LaMn5Co2O12 (C2/m)

The starting structure is that of LaMn7O12 (C2/m), with the Mn on one of its sites replaced by Co.

VASP relaxed the atoms and the lattice in PBE+U, with PBE PAW potentials (O, Mn_pv, Co, La), a 520 eV cutoff, Gaussian smearing of 0.05 eV, U = 3.9 eV on Mn d, U = 3.32 eV on Co d and 4×4×4 k-points along the computed cell's own vectors. r2SCAN was run once at that geometry, with no U, from the same starting spins. The spins are collinear and spin–orbit coupling is left out, so no moment has an orbital part. An atom's moment is the part within a sphere round it, so the atoms' moments needn't add up to the cell's. In a test, such moments on V to Ni lay typically 0.2 to 0.4 μB from measured ordered moments. In a test, a search of spin orders like the one below ended with antiparallel spins for three in four known antiferromagnets, and with parallel ones for seven in eight ferromagnets.

Computing times, on virtual CPUs of a shared server
Method | k-points | Work | Runs | Total CPU time
PBE+U (VASP) | 4×4×4 | 1 cell of 20 atoms, relaxed | 20 | 39 h
r2SCAN (VASP) | 4×4×4 | 1 cell of 20 atoms, fixed geometry | 1 | 2.1 h
A total includes any relaxation, mostly from another method's geometry, and further runs for band edges, spin states, other properties or references, whose cells and meshes can differ.

In a metal, r2SCAN tends to overstate moments. The PBE+U formation energy is against the pure elements, each relaxed by the same method but with no U on Mn or Co. It includes the fitted corrections of Wang et al. (2021) that the Materials Project uses: −0.687 eV for each O, −1.668 eV for each Mn and −1.638 eV for each Co. In a test on known compounds, such values lay typically 0.05 eV per atom from measured enthalpies, and over 0.18 in one case of ten. It doesn't show whether the crystal is stable against other compounds.

Property | Method and value
Net spin moment of the 20-atom cell | PBE+U gives 24.00 μB, r2SCAN gives 25.02 μB
Formation energy | PBE+U gives −2.083 eV/atom
Volume | PBE+U gives 10.57 Å³ per atom

In PBE+U the state given has parallel spins, and no gap or one of under 0.1 eV. Its spins started with sizes of 5 μB on Mn and 4 μB on Co. The crystal was first relaxed from a start with parallel spins, and two other patterns of signs were then tried at that geometry. The first state is the one given. The nearest other had antiparallel spins that cancel, and lay 39 meV per atom of Co or Mn above it. An order that wasn't tried may lie lower. The same was done from low starting moments on Co, which ended 31 meV per atom higher, with up to 0.2 μB on Co. The relaxation kept the symmetry of the atoms and their starting spins. Any distortions of under 0.02 Å were then averaged out. r2SCAN reached another spin state than PBE+U did.

The crystal is monoclinic (C2/m). Its 20-atom cell in POSCAR format:
LaMn5Co2O12
1.0
5.3531 -3.7226 0.0154
5.3531 3.7226 0.0154
-5.3374 0 5.29
O Mn Co La
12 5 2 1
Direct
0.8272 0.8272 0.1319
0.1728 0.1728 0.8681
0.8205 0.8205 0.5093
0.1795 0.1795 0.4907
0.2974 0.6809 0.1659
0.3191 0.7026 0.8341
0.7026 0.3191 0.8341
0.6809 0.2974 0.1659
0.8678 0.5128 0.6979
0.4872 0.1322 0.3021
0.1322 0.4872 0.3021
0.5128 0.8678 0.6979
0.5 0.5 0
0.5 0.5 0.5
0 0 0.5
0 0.5 0
0.5 0 0
0 0.5 0.5
0.5 0 0.5
0 0 0

Spin moments in μB, in the same order of atoms:
PBE+U: −0.09 −0.09 −0.02 −0.02 −0.04 −0.04 −0.04 −0.04 −0.05 −0.05 −0.05 −0.05 3.98 3.98 4.01 3.52 3.52 2.48 2.48 0.03
r2SCAN: −0.01 −0.01 0.20 0.20 0.05 0.05 0.05 0.05 0.05 0.05 0.05 0.05 3.84 3.84 3.88 3.26 3.26 2.71 2.71 0.01